Relaxed structures: Ga2Al3AsSb4

One point defect at a time was put into Ga2Al3AsSb4: Al vacancy (site 1 of 3); Ga vacancy (next to 4 Sb); Ga interstitial. The perfect cell has 30 atoms. Its lattice was held, and the atoms relaxed.

A neutral Al vacancy (site 1 of 3) in Ga2Al3AsSb4 (Cm), 30-atom cell, spin-polarized, relaxed in PBEsol (VASP):
29
Lattice="0 -7.4114 0 -6.4185 3.7057 0 0 2.4705 -17.489" pbc="T T T"
Al -6.417 -1.238 -17.288
Al -4.28 2.467 -17.288
Sb -3.96 -2.292 -16.633
Sb -0.319 -2.292 -16.633
Sb -2.139 0.852 -16.65
Al -2.139 1.197 -13.954
Al -4.259 -2.473 -13.945
Al -0.02 -2.473 -13.945
As -2.139 -3.735 -13.188
As -4.292 -0.004 -13.193
As -6.406 3.701 -13.193
Ga -2.139 -3.722 -10.708
Ga -4.289 0.003 -10.716
Ga -6.409 3.708 -10.716
Sb -2.139 -1.235 -9.777
Sb -6.414 -1.24 -9.747
Sb -4.283 2.466 -9.747
Al -6.413 -1.232 -7.054
Al -2.139 -1.221 -7.075
Al -4.284 2.474 -7.054
Sb -4.264 -2.467 -6.086
Sb -0.015 -2.467 -6.086
Sb -2.139 1.253 -6.084
Ga -4.214 -2.493 -3.404
Ga -0.065 -2.493 -3.404
Ga -2.139 1.322 -3.4
Sb -4.28 0.014 -2.525
Sb -6.418 3.72 -2.525
Sb -2.139 -3.688 -2.247

A neutral Ga interstitial in Ga2Al3AsSb4 (Cm), 30-atom cell, spin-polarized, relaxed in PBEsol (VASP):
31
Lattice="0 -7.4114 0 -6.4185 3.7057 0 0 2.4705 -17.489" pbc="T T T"
Al -6.416 -1.239 -17.454
Al -4.282 2.467 -17.454
Sb -4.295 -2.486 -16.474
Sb -6.402 1.22 -16.474
Sb -2.139 1.251 -16.48
Ga -2.139 -1.232 -14.756
Al -4.354 -2.513 -13.723
Al -6.343 1.193 -13.723
Al -2.139 1.331 -13.735
As -2.139 -3.683 -13.081
As -4.26 -0.003 -13.087
As -0.019 -0.003 -13.087
Ga -2.139 -3.704 -10.613
Ga -4.274 -0.012 -10.617
Ga -0.005 -0.012 -10.617
Sb -0.002 -4.95 -9.754
Sb -4.277 2.462 -9.754
Sb -2.139 -1.242 -9.728
Al -0.003 -4.932 -7.093
Al -2.139 -1.232 -7.074
Al -4.276 2.479 -7.093
Sb -4.286 -2.462 -6.167
Sb -6.412 1.243 -6.167
Sb -2.139 1.241 -6.17
Ga -4.294 -2.463 -3.533
Ga -6.404 1.243 -3.533
Ga -2.139 1.22 -3.535
Sb -2.139 -3.706 -2.693
Sb -4.278 0 -2.625
Sb -0.001 0 -2.625
Al -2.139 -3.712 -0.05
